Relaxed structures: UNi2In

In UNi2In, every Ni atom was replaced by Fe, Co or Pt. Each began in the structure of UNi2In, and the atoms and the lattice relaxed within its symmetry.

UNi2In (Fm-3m), relaxed in MS0 (VASP):
{"group": "Fm-3m", "cell": {"a": 6.36}, "sites": [["In", "4b", 0, 0, 0.5], ["Ni", "8c", 0.25, 0.25, 0.25], ["U", "4a", 0, 0, 0]]}

UFe2In (Fm-3m), spin-polarized, unstable to distortion according to a learned potential, relaxed in LDA (VASP):
{"group": "Fm-3m", "cell": {"a": 6.245}, "sites": [["Fe", "8c", 0.25, 0.25, 0.25], ["In", "4b", 0, 0, 0.5], ["U", "4a", 0, 0, 0]]}

UFe2In (Fm-3m), spin-polarized, unstable to distortion according to a learned potential, relaxed in r2SCAN (VASP) (doubtful):
{"group": "Fm-3m", "cell": {"a": 6.554}, "sites": [["Fe", "8c", 0.25, 0.25, 0.25], ["In", "4b", 0, 0, 0.5], ["U", "4a", 0, 0, 0]]}

UFe2In (Fm-3m), spin-polarized, unstable to distortion according to a learned potential, relaxed in MS0 (VASP) (doubtful):
{"group": "Fm-3m", "cell": {"a": 6.392}, "sites": [["Fe", "8c", 0.25, 0.25, 0.25], ["In", "4b", 0, 0, 0.5], ["U", "4a", 0, 0, 0]]}

UCo2In (Fm-3m), spin-polarized, unstable to distortion according to a learned potential, relaxed in LDA (VASP):
{"group": "Fm-3m", "cell": {"a": 6.265}, "sites": [["Co", "8c", 0.25, 0.25, 0.25], ["In", "4b", 0, 0, 0.5], ["U", "4a", 0, 0, 0]]}

UCo2In (Fm-3m), spin-polarized, unstable to distortion according to a learned potential, relaxed in r2SCAN (VASP) (doubtful):
{"group": "Fm-3m", "cell": {"a": 6.447}, "sites": [["Co", "8c", 0.25, 0.25, 0.25], ["In", "4b", 0, 0, 0.5], ["U", "4a", 0, 0, 0]]}

UCo2In (Fm-3m), spin-polarized, unstable to distortion according to a learned potential, relaxed in MS0 (VASP) (doubtful):
{"group": "Fm-3m", "cell": {"a": 6.442}, "sites": [["Co", "8c", 0.25, 0.25, 0.25], ["In", "4b", 0, 0, 0.5], ["U", "4a", 0, 0, 0]]}

UPt2In (Fm-3m), spin-polarized, not the ground state, relaxed in LDA (VASP):
{"group": "Fm-3m", "cell": {"a": 6.695}, "sites": [["In", "4b", 0, 0, 0.5], ["Pt", "8c", 0.25, 0.25, 0.25], ["U", "4a", 0, 0, 0]]}

UPt2In (Fm-3m), spin-polarized, not the ground state, relaxed in r2SCAN (VASP):
{"group": "Fm-3m", "cell": {"a": 6.824}, "sites": [["In", "4b", 0, 0, 0.5], ["Pt", "8c", 0.25, 0.25, 0.25], ["U", "4a", 0, 0, 0]]}

UPt2In (Fm-3m), spin-polarized, not the ground state, relaxed in MS0 (VASP):
{"group": "Fm-3m", "cell": {"a": 6.718}, "sites": [["In", "4b", 0, 0, 0.5], ["Pt", "8c", 0.25, 0.25, 0.25], ["U", "4a", 0, 0, 0]]}
